Crystal record: ZnSnCl6 (P312)

ZnSnCl6 was modelled from MgSnF6 (P312) by replacing F by Cl, then replacing Mg by Zn.

The geometry is from PBEsol (VASP, 500 eV cutoff) under symmetry constraints. Single-point runs followed with the hybrid HSE06 (VASP). Values from the machine-learned potential MACE-MPA-0 and r2SCAN (GPAW) follow a separate relaxation.

Computing times, on virtual CPUs of a shared Intel Xeon server
Method | k-points | One run
PBEsol (VASP) | 5×5×4 | not given
r2SCAN (GPAW) | 5×5×4 | 4.5 min on 2 CPUs
mTASK (VASP) | 5×5×4 | not given
HSE06 (VASP) | 3×3×3 | not given
N12-SX (VASP) | 3×3×3 | not given
MACE-MPA-0 | n/a | under 1 s on 1 CPU
One run is the wall time to compute the 8-atom cell from scratch, at fixed geometry with those k-points, plus any analysis of its bands, orbitals and charges, which differs between methods.

The crystal is trigonal (P312). Its primitive cell in POSCAR format:
ZnSnCl6
1.0
6.0465 0 0
-3.0233 5.2364 0
0 0 5.5966
Cl Zn Sn
6 1 1
Direct
0.995 0.3332 0.2497
0.6668 0.6618 0.2497
0.3382 0.005 0.2497
0.6668 0.005 0.7503
0.3382 0.3332 0.7503
0.995 0.6618 0.7503
0 0 0
0.3333 0.6667 0.5

Zn has 6 Cl at 2.46 Å; Sn has 6 Cl at 2.47 Å.

Property | Method and value
Band gap (eV) | PBEsol gives 1.22, HSE06 gives 2.58, r2SCAN gives 1.81
Formation energy (eV/atom) | PBEsol gives −0.955, MACE-MPA-0 gives −1.003, r2SCAN gives −1.126
Volume per atom (Å³) | PBEsol gives 22.15, MACE-MPA-0 gives 23.91, r2SCAN gives 22.55
Bulk modulus (GPa) | PBEsol gives 40, MACE-MPA-0 gives 30, r2SCAN gives 43
Harmonic-mean electron mass (m_e) | PBEsol gives 0.258, r2SCAN gives 0.306
Harmonic-mean hole mass (m_e) | PBEsol gives 0.90

In PBEsol the gap is direct; the valence edge is mainly Cl p; the conduction edge is mainly Sn s and Cl p.

At 0 K, PBEsol finds no imaginary vibration at the zone centre.